Relaxed structures: NaSe2

In NaSe2, one Se atom in 32 (4-fold site) was replaced by S, Te or Bi. All runs used one cell of 48 atoms, in which the atoms and the lattice relaxed.

NaSe2 (I-42d), relaxed in r2SCAN:
{"group": "I-42d", "cell": {"a": 10.272, "c": 12.114}, "sites": [["Na", "8c", 0, 0, 0.1928], ["Na", "8d", 0.2479, 0.75, 0.125], ["Se", "16e", 0.0198, 0.7303, 0.2962], ["Se", "16e", 0.122, 0.1413, 0.593]]}

NaSe2 (I-42d), relaxed in PBEsol:
{"group": "I-42d", "cell": {"a": 9.997, "c": 12.164}, "sites": [["Na", "8c", 0, 0, 0.1924], ["Na", "8d", 0.2387, 0.75, 0.625], ["Se", "16e", 0.0172, 0.7239, 0.2915], ["Se", "16e", 0.1184, 0.1362, 0.5967]]}

NaSe2 (I-42d), relaxed in r2SCAN+D3(BJ):
{"group": "I-42d", "cell": {"a": 10.144, "c": 11.945}, "sites": [["Na", "8c", 0, 0, 0.1928], ["Na", "8d", 0.2483, 0.75, 0.625], ["Se", "16e", 0.0184, 0.7292, 0.2946], ["Se", "16e", 0.1202, 0.1399, 0.593]]}

S substituting for Se (4-fold site) in NaSe2 (I-42d), 1 in 32, relaxed in r2SCAN:
48
Lattice="0.0038 10.2615 -0.0123 10.2458 0.0038 -0.0231 0.0279 0.0149 -12.0994" pbc="T T T"
Se 2.376 10.084 -11.564
Se 7.9 0.224 -11.548
Na 0.047 5.162 -11.394
Se 6.393 3.715 -10.977
Se 3.929 6.606 -10.981
Na 2.583 2.588 -10.57
Na 7.74 7.702 -10.645
Se 6.381 1.478 -10.212
Se 3.909 8.847 -10.23
Na 0.03 10.27 -9.77
Se 7.921 4.957 -9.644
Se 2.425 5.368 -9.619
Se 0.22 2.78 -8.518
Se 10.096 7.505 -8.542
Na 5.197 5.223 -8.301
Se 6.561 8.975 -8.003
Se 3.689 1.25 -7.935
Na 7.704 2.577 -7.591
Na 2.664 7.674 -7.527
Se 1.453 1.265 -7.163
Se 8.802 9.015 -7.232
Na 10.255 5.142 -6.77
S 5.414 7.596 -6.688
Se 4.947 2.777 -6.612
Se 7.484 4.919 -5.528
Se 2.763 5.313 -5.507
Na 5.125 10.221 -5.409
Se 1.27 8.806 -4.957
Se 8.998 1.45 -4.934
Na 7.61 7.701 -4.624
Na 2.591 2.562 -4.535
Se 8.981 3.683 -4.162
Se 1.248 6.574 -4.176
Na 5.119 5.12 -3.744
Se 7.474 0.197 -3.605
Se 2.78 10.051 -3.605
Se 4.917 2.365 -2.476
Se 5.312 7.903 -2.512
Na 0.006 0.002 -2.336
Se 8.805 6.398 -1.957
Se 1.447 3.891 -1.893
Na 7.676 2.547 -1.516
Na 2.56 7.703 -1.527
Se 6.572 6.374 -1.189
Se 3.682 3.881 -1.123
Na 5.117 10.26 -0.723
Se 0.202 2.371 -0.552
Se 10.043 7.907 -0.596

S substituting for Se (4-fold site) in NaSe2 (I-42d), 1 in 32, relaxed in PBEsol:
48
Lattice="0.0171 9.9877 -0.0287 9.9764 0.0171 -0.03 0.0352 0.0337 -12.1547" pbc="T T T"
Se 7.761 0.228 -11.668
Se 2.28 9.869 -11.695
Na 0.064 5.053 -11.444
Se 6.189 3.703 -10.98
Se 3.882 6.404 -10.995
Na 7.422 7.525 -10.726
Na 2.654 2.545 -10.615
Se 6.18 1.421 -10.314
Se 3.861 8.686 -10.332
Na 0.059 9.999 -9.848
Se 7.796 4.883 -9.646
Se 2.315 5.236 -9.612
Se 9.902 7.261 -8.661
Se 0.191 2.767 -8.621
Na 5.081 5.122 -8.341
Se 6.373 8.815 -8.035
Se 3.646 1.201 -7.936
Na 7.506 2.383 -7.641
Na 2.616 7.595 -7.536
Se 8.652 8.836 -7.341
Se 1.371 1.201 -7.245
Na 9.983 5.017 -6.829
S 5.296 7.394 -6.694
Se 4.85 2.793 -6.602
Se 7.247 4.81 -5.619
Se 2.734 5.137 -5.594
Na 5.008 9.98 -5.439
Se 8.802 1.375 -4.916
Se 1.197 8.621 -4.938
Na 7.549 7.512 -4.67
Na 2.378 2.495 -4.556
Se 8.791 3.647 -4.223
Se 1.166 6.348 -4.242
Na 4.986 4.991 -3.801
Se 7.219 0.183 -3.567
Se 2.783 9.806 -3.584
Se 4.827 2.246 -2.561
Se 5.149 7.761 -2.602
Na 9.999 10.009 -2.392
Se 1.366 3.832 -1.861
Se 8.629 6.198 -1.93
Na 7.477 2.637 -1.515
Na 2.502 7.359 -1.545
Se 6.352 6.177 -1.253
Se 3.646 3.82 -1.19
Na 4.995 9.995 -0.759
Se 9.812 7.774 -0.562
Se 0.184 2.253 -0.5

S substituting for Se (4-fold site) in NaSe2 (I-42d), 1 in 32, relaxed in r2SCAN+D3(BJ):
48
Lattice="0.0067 10.1337 -0.0091 10.1204 0.0067 -0.0223 0.027 0.011 -11.9307" pbc="T T T"
Se 7.81 0.207 -11.406
Se 2.339 9.97 -11.419
Na 0.047 5.094 -11.23
Se 6.292 3.682 -10.82
Se 3.903 6.506 -10.822
Na 7.611 7.604 -10.495
Na 2.592 2.553 -10.424
Se 6.281 1.444 -10.069
Se 3.878 8.747 -10.081
Na 0.032 10.138 -9.634
Se 7.833 4.906 -9.49
Se 2.386 5.283 -9.464
Se 0.203 2.752 -8.419
Se 9.996 7.403 -8.438
Na 5.131 5.157 -8.179
Se 6.472 8.877 -7.89
Se 3.656 1.211 -7.826
Na 7.609 2.506 -7.485
Na 2.636 7.613 -7.415
Se 1.421 1.228 -7.064
Se 8.713 8.921 -7.128
Na 10.13 5.077 -6.676
S 5.341 7.492 -6.571
Se 4.9 2.748 -6.504
Se 7.386 4.875 -5.469
Se 2.739 5.234 -5.447
Na 5.066 10.093 -5.324
Se 8.905 1.42 -4.867
Se 1.236 8.711 -4.883
Na 7.561 7.607 -4.551
Na 2.52 2.531 -4.472
Se 8.891 3.654 -4.104
Se 1.216 6.479 -4.112
Na 5.058 5.06 -3.698
Se 7.374 0.183 -3.535
Se 2.757 9.941 -3.532
Se 4.873 2.327 -2.463
Se 5.235 7.815 -2.493
Na 0.007 0.002 -2.3
Se 1.414 3.862 -1.87
Se 8.713 6.301 -1.925
Na 7.582 2.559 -1.493
Na 2.532 7.566 -1.5
Se 6.479 6.277 -1.168
Se 3.65 3.854 -1.113
Na 5.057 10.134 -0.713
Se 9.936 7.82 -0.566
Se 0.187 2.334 -0.527

Te substituting for Se (4-fold site) in NaSe2 (I-42d), 1 in 32, relaxed in r2SCAN:
48
Lattice="-0.0046 10.2974 0.007 10.3233 -0.0047 0.0513 -0.0623 -0.0085 -12.1369" pbc="T T T"
Se 7.921 0.181 -11.551
Se 2.326 10.072 -11.549
Na 10.231 5.115 -11.428
Se 6.393 3.653 -11.014
Se 3.777 6.577 -11.027
Na 2.451 2.554 -10.644
Na 7.682 7.736 -10.509
Se 6.41 1.43 -10.203
Se 3.828 8.799 -10.211
Se 2.256 5.318 -9.694
Na 10.253 10.282 -9.735
Se 7.877 4.917 -9.646
Na 5.023 5.006 -8.559
Se 0.162 2.768 -8.534
Se 10.004 7.502 -8.486
Se 3.668 1.281 -8.009
Se 6.628 9.135 -7.87
Na 2.402 7.738 -7.685
Na 7.693 2.636 -7.527
Se 1.438 1.241 -7.225
Se 8.854 9.035 -7.083
Na -0.031 5.146 -6.748
Se 4.89 2.782 -6.628
Te 5.206 7.384 -6.54
Se 2.792 5.367 -5.482
Se 7.515 4.962 -5.425
Na 5.173 0.093 -5.305
Se 9.053 1.463 -4.917
Se 1.242 8.846 -4.915
Na 2.582 2.567 -4.549
Na 7.776 7.721 -4.419
Se 9.082 3.694 -4.129
Se 1.276 6.617 -4.13
Na 5.165 5.151 -3.635
Se 2.759 10.101 -3.579
Se 7.554 0.219 -3.55
Se 4.965 2.35 -2.441
Se 5.391 7.918 -2.389
Na -0.007 -0.002 -2.345
Se 1.466 3.865 -1.918
Se 8.856 6.398 -1.81
Na 7.76 2.539 -1.502
Na 2.58 7.785 -1.506
Se 3.694 3.87 -1.12
Se 6.626 6.431 -1.011
Na 5.187 -0.002 -0.635
Se 0.205 2.356 -0.576
Se 10.121 7.925 -0.498

Te substituting for Se (4-fold site) in NaSe2 (I-42d), 1 in 32, relaxed in PBEsol:
48
Lattice="0.0017 10.024 0 10.0356 0.0016 0.053 -0.0622 0.0001 -12.19" pbc="T T T"
Se 7.76 0.147 -11.656
Se 2.196 9.833 -11.669
Na 9.949 4.992 -11.46
Se 6.186 3.614 -11.033
Se 3.717 6.357 -11.03
Na 2.526 2.489 -10.695
Na 7.319 7.541 -10.544
Se 6.198 1.355 -10.291
Se 3.767 8.626 -10.317
Na 9.962 0.006 -9.796
Se 2.142 5.152 -9.675
Se 7.713 4.821 -9.629
Se 0.135 2.768 -8.632
Na 4.887 4.874 -8.572
Se 9.737 7.267 -8.581
Se 3.624 1.215 -7.984
Se 6.39 8.961 -7.867
Na 2.347 7.737 -7.757
Na 7.482 2.449 -7.553
Se 1.348 1.178 -7.3
Se 8.657 8.866 -7.166
Na -0.022 5.031 -6.799
Se 4.774 2.781 -6.585
Te 5.029 7.132 -6.512
Se 2.792 5.168 -5.56
Se 7.23 4.895 -5.518
Na 5.034 0.105 -5.32
Se 8.847 1.387 -4.889
Se 1.195 8.658 -4.919
Na 2.353 2.488 -4.548
Na 7.71 7.532 -4.446
Se 8.862 3.665 -4.203
Se 1.211 6.39 -4.211
Na 5.026 4.999 -3.646
Se 7.287 0.201 -3.505
Se 2.757 9.849 -3.545
Se 4.848 2.226 -2.495
Se 5.221 7.765 -2.474
Na 0.002 10.017 -2.346
Se 1.366 3.799 -1.879
Se 8.665 6.193 -1.788
Na 7.547 2.611 -1.52
Na 2.513 7.434 -1.521
Se 3.632 3.807 -1.158
Se 6.396 6.22 -1.075
Na 5.047 10.016 -0.654
Se 0.166 2.226 -0.519
Se 9.867 7.777 -0.449

Te substituting for Se (4-fold site) in NaSe2 (I-42d), 1 in 32, relaxed in r2SCAN+D3(BJ):
48
Lattice="-0.0058 10.1681 0.0022 10.1892 -0.0058 0.0469 -0.0571 -0.0028 -11.9711" pbc="T T T"
Se 7.832 0.164 -11.416
Se 2.294 9.963 -11.413
Na 10.104 5.056 -11.271
Se 6.3 3.625 -10.877
Se 3.751 6.485 -10.875
Na 2.464 2.526 -10.499
Na 7.533 7.644 -10.368
Se 6.314 1.404 -10.07
Se 3.807 8.709 -10.073
Na 10.123 10.154 -9.618
Se 7.787 4.874 -9.5
Se 2.223 5.242 -9.54
Se 0.149 2.742 -8.436
Na 4.968 4.946 -8.441
Se 9.881 7.401 -8.4
Se 3.644 1.253 -7.9
Se 6.529 9.059 -7.77
Na 2.368 7.694 -7.584
Na 7.597 2.559 -7.43
Se 1.413 1.206 -7.127
Se 8.755 8.947 -6.997
Na -0.029 5.086 -6.666
Se 4.847 2.764 -6.516
Te 5.126 7.292 -6.443
Se 7.409 4.917 -5.377
Se 2.763 5.282 -5.426
Na 5.106 0.098 -5.233
Se 8.957 1.43 -4.852
Se 1.207 8.749 -4.852
Na 2.503 2.534 -4.488
Na 7.718 7.626 -4.371
Se 8.984 3.663 -4.078
Se 1.236 6.519 -4.078
Na 5.099 5.082 -3.591
Se 7.447 0.202 -3.486
Se 2.734 9.987 -3.516
Se 4.912 2.313 -2.427
Se 5.305 7.829 -2.384
Na -0.013 10.164 -2.304
Se 1.43 3.837 -1.89
Se 8.754 6.296 -1.795
Na 7.661 2.544 -1.491
Na 2.546 7.646 -1.49
Se 3.658 3.842 -1.103
Se 6.524 6.332 -1.006
Na 5.119 -0.002 -0.634
Se 0.187 2.316 -0.548
Se 10.003 7.83 -0.48

Bi substituting for Se (4-fold site) in NaSe2 (I-42d), 1 in 32, relaxed in r2SCAN:
48
Lattice="-0.0363 10.3321 -0.0545 10.2983 -0.0349 0.3606 -0.4425 0.0637 -12.254" pbc="T T T"
Se 2.092 10.042 -11.652
Na -0.222 5.105 -11.501
Se 7.557 10.353 -11.487
Se 6.248 3.625 -11.076
Se 3.656 6.595 -11.021
Na 2.337 2.549 -10.726
Na 7.264 7.633 -10.45
Se 6.002 1.373 -10.284
Se 3.586 8.832 -10.243
Se 2.112 5.343 -9.717
Na 9.863 10.324 -9.664
Se 7.626 4.799 -9.527
Se -0.26 2.78 -8.664
Na 4.885 5.079 -8.515
Se 9.294 7.702 -8.272
Se 3.321 1.287 -8.026
Na 1.782 7.774 -7.975
Na 7.14 2.225 -7.624
Se 1.035 1.219 -7.384
Se 6.024 9.469 -7.214
Se 4.353 2.948 -6.675
Se 8.297 9.133 -6.669
Na 9.461 5.172 -6.579
Se 6.357 5.735 -5.934
Se 2.215 5.614 -5.796
Bi 4.569 7.555 -5.432
Se 0.918 9.156 -5.135
Se 8.597 1.735 -4.924
Na 5.143 0.854 -4.755
Na 1.682 2.758 -4.819
Se 0.853 6.909 -4.348
Na 7.945 7.669 -4.051
Se 9.128 3.791 -3.876
Se 2.43 0.017 -3.68
Se 7.688 0.305 -3.271
Na 5.98 4.71 -3.31
Se 5.247 7.744 -2.81
Se 5.298 2.163 -2.13
Na -0.091 10.314 -2.138
Se 1.726 3.813 -1.941
Na 2.578 7.833 -1.696
Se 9.03 6.206 -1.435
Na 8.099 2.597 -1.272
Se 3.914 3.822 -1.064
Se 6.815 6.127 -0.751
Na 5.347 10.032 -0.671
Se 0.482 2.383 -0.509
Se 10.228 7.79 -0.113

Bi substituting for Se (4-fold site) in NaSe2 (I-42d), 1 in 32, relaxed in PBEsol:
48
Lattice="-0.1 10.0404 -0.2061 10.0282 -0.1041 0.2821 -0.3394 0.2451 -12.1935" pbc="T T T"
Se 1.9 9.996 -11.861
Na -0.158 5.196 -11.558
Se 7.515 0.153 -11.47
Se 6.115 3.736 -11.083
Se 3.529 6.548 -11.124
Na 2.427 2.649 -10.654
Na 7.004 7.591 -10.562
Se 3.464 8.837 -10.45
Se 5.858 1.44 -10.296
Na 9.603 10.108 -9.787
Se 2.024 5.365 -9.686
Se 7.571 4.907 -9.556
Na 4.815 5.253 -8.668
Se -0.154 2.911 -8.603
Se 9.121 7.481 -8.408
Na 1.863 7.874 -8.026
Se 3.366 1.343 -7.949
Na 7.045 2.311 -7.739
Se 5.748 9.215 -7.549
Se 1.066 1.293 -7.289
Se 4.405 3.205 -6.752
Se 7.996 8.852 -6.823
Na 9.306 5.107 -6.597
Se 6.195 5.608 -6.076
Se 2.351 5.429 -5.759
Bi 4.42 7.44 -5.419
Se 0.92 8.994 -5.252
Na 5.045 0.967 -5.092
Se 8.399 1.64 -5.034
Na 1.683 2.7 -4.711
Se 0.802 6.734 -4.443
Na 7.786 7.3 -4.175
Se 8.89 3.702 -3.909
Se 2.636 0.065 -3.677
Na 5.762 4.429 -3.557
Se 7.343 0.18 -3.463
Se 5.197 7.401 -2.749
Na -0.125 10.009 -2.465
Se 5.086 1.952 -2.305
Se 1.585 3.703 -1.897
Na 2.476 7.398 -1.784
Se 8.743 5.928 -1.562
Na 7.798 2.47 -1.346
Se 3.822 3.666 -1.117
Se 6.494 5.74 -0.898
Na 5.099 9.692 -0.843
Se 0.38 2.194 -0.488
Se 9.909 7.641 -0.306

Bi substituting for Se (4-fold site) in NaSe2 (I-42d), 1 in 32, relaxed in r2SCAN+D3(BJ):
48
Lattice="-0.0254 10.1882 -0.0789 10.148 -0.0253 0.3069 -0.3786 0.0925 -12.0633" pbc="T T T"
Se 2.101 9.963 -11.531
Na -0.178 5.088 -11.352
Se 7.505 10.237 -11.384
Se 6.17 3.634 -10.95
Se 3.637 6.524 -10.889
Na 2.39 2.557 -10.577
Na 7.138 7.6 -10.274
Se 5.928 1.385 -10.154
Se 3.6 8.764 -10.12
Se 2.096 5.297 -9.561
Na 9.78 10.203 -9.578
Se 7.58 4.795 -9.423
Se -0.214 2.781 -8.539
Na 4.857 5.07 -8.446
Se 9.275 7.589 -8.226
Se 3.341 1.277 -7.908
Na 1.867 7.735 -7.832
Na 7.09 2.255 -7.552
Se 1.06 1.198 -7.268
Se 5.984 9.354 -7.246
Se 8.249 9.022 -6.651
Se 4.354 2.98 -6.592
Na 9.424 5.136 -6.505
Se 6.329 5.687 -5.92
Se 2.266 5.485 -5.675
Bi 4.528 7.491 -5.415
Se 0.975 9.044 -5.073
Se 8.501 1.715 -4.894
Na 5.118 0.862 -4.783
Na 1.686 2.697 -4.732
Se 0.878 6.802 -4.263
Na 7.897 7.534 -4.057
Se 8.99 3.774 -3.831
Se 2.503 0.037 -3.609
Se 7.568 0.265 -3.272
Na 5.874 4.634 -3.344
Se 5.218 7.637 -2.778
Se 5.178 2.131 -2.151
Na -0.042 10.164 -2.175
Se 1.644 3.795 -1.946
Na 2.566 7.624 -1.66
Se 8.878 6.126 -1.454
Na 7.946 2.531 -1.283
Se 3.839 3.822 -1.093
Se 6.662 6.063 -0.776
Na 5.256 9.882 -0.724
Se 0.452 2.34 -0.498
Se 10.086 7.731 -0.166
